Computed properties of TaMoAgAl5 (Cmmm)

This crystal was derived from TaNbAgAl5 (Cmmm; itself made from TaAl3 by substitution) by replacing Nb by Mo.

How was it computed?
The geometry is from PBEsol (GPAW, 500 eV cutoff) under symmetry constraints. Values from the machine-learned potential PET-OMat-S follow a separate relaxation.

Computing times, on virtual CPUs of a shared server
Method | k-points | One run
PBEsol (GPAW) | 8×8×7 | 2.4 min on 2 CPUs
PET-OMat-S | n/a | under 1 s on 1 CPU
One run is the wall time to compute the 8-atom cell from scratch, at fixed geometry with those k-points, plus any analysis of its bands, orbitals and charges, which differs between methods.

The density of states is a broadened average over interpolated bands, and can be 20% or more from the value at the Fermi level itself.

Where are the atoms?
data_TaMoAgAl5
_symmetry_space_group_name_H-M 'Cmmm'
_symmetry_Int_Tables_number 65
_cell_length_a 5.432
_cell_length_b 8.391
_cell_length_c 5.489
_cell_angle_alpha 90
_cell_angle_beta 90
_cell_angle_gamma 90
loop_
_atom_site_label
_atom_site_fract_x
_atom_site_fract_y
_atom_site_fract_z
Al1 0.25 0.25 0.2522
Al2 0 0 0.5
Mo1 0 0.5 0.5
Ag1 0 0.5 0
Ta1 0 0 0

What is known of its stability?
At 0 K, PET-OMat-S finds no imaginary vibration in a supercell of 64 atoms.

What does the calculation predict?
Property | PBEsol | PET-OMat-S
Formation energy (eV/atom) | −0.152 | −0.147
Volume per atom (Å³) | 15.64 | 16.03
Bulk modulus (GPa) | n/a | 138
Density of states at E_F (states/eV per atom) | 0.37 | n/a

It has no band gap in PBEsol, and the states at the Fermi level are mainly Mo d and Ta d.